Computed properties of Sb9Se4S2 (P-1)

This crystal was derived from As3Se2 (R-3m) by replacing 33.3% of the Se by S in an ordered pattern, then replacing As by Sb.

We optimised the atoms and lattice with plane-wave r2SCAN in VASP, keeping the symmetry. For comparison we relaxed it with PBEsol (VASP) and the machine-learned potential PET-OMAD-S.

Computing times, on virtual CPUs of a shared Intel Xeon server
Method | k-points | One run
r2SCAN (VASP) | 5×6×4 | 4.2 min on 8 CPUs
PBEsol (VASP) | 5×6×4 | 3 min on 4 CPUs
PET-OMAD-S | n/a | under 1 s on 1 CPU
One run is the wall time to compute the 15-atom cell from scratch, at fixed geometry with those k-points, plus any analysis of its bands, orbitals and charges, which differs between methods.

The formation energy's elemental references include the S8 molecule. The density of states is a broadened average over interpolated bands, and can be 20% or more from the value at the Fermi level itself.

data_Sb9Se4S2
_symmetry_space_group_name_H-M 'P-1'
_symmetry_Int_Tables_number 2
_cell_length_a 7.091
_cell_length_b 7.284
_cell_length_c 9.924
_cell_angle_alpha 77.05
_cell_angle_beta 79.67
_cell_angle_gamma 60.99
loop_
_atom_site_label
_atom_site_fract_x
_atom_site_fract_y
_atom_site_fract_z
Sb1 0.6398 0.6856 0.0049
Sb2 0 0 0
Sb3 0.018 0.1835 0.4242
Sb4 0.3191 0.1501 0.6004
Sb5 0.3406 0.5148 0.422
S1 0.3327 0.921 0.1482
Se1 0.6707 0.3046 0.1594
Se2 0.0694 0.3308 0.8155

At 0 K, PET-OMAD-S finds no imaginary vibration in a supercell of 60 atoms.

Property | Method and value
Formation energy (eV/atom) | r2SCAN gives −0.130, PBEsol gives −0.123, PET-OMAD-S gives −0.141
Volume per atom (Å³) | r2SCAN gives 29.02, PBEsol gives 26.79, PET-OMAD-S gives 26.25
Bulk modulus (GPa) | PET-OMAD-S gives 49
Density of states within 0.4 eV of E_F (states/eV per atom) | r2SCAN gives 0.30, PBEsol gives 0.37

It has no band gap in r2SCAN, and the states at the Fermi level are mainly Se p and Sb p.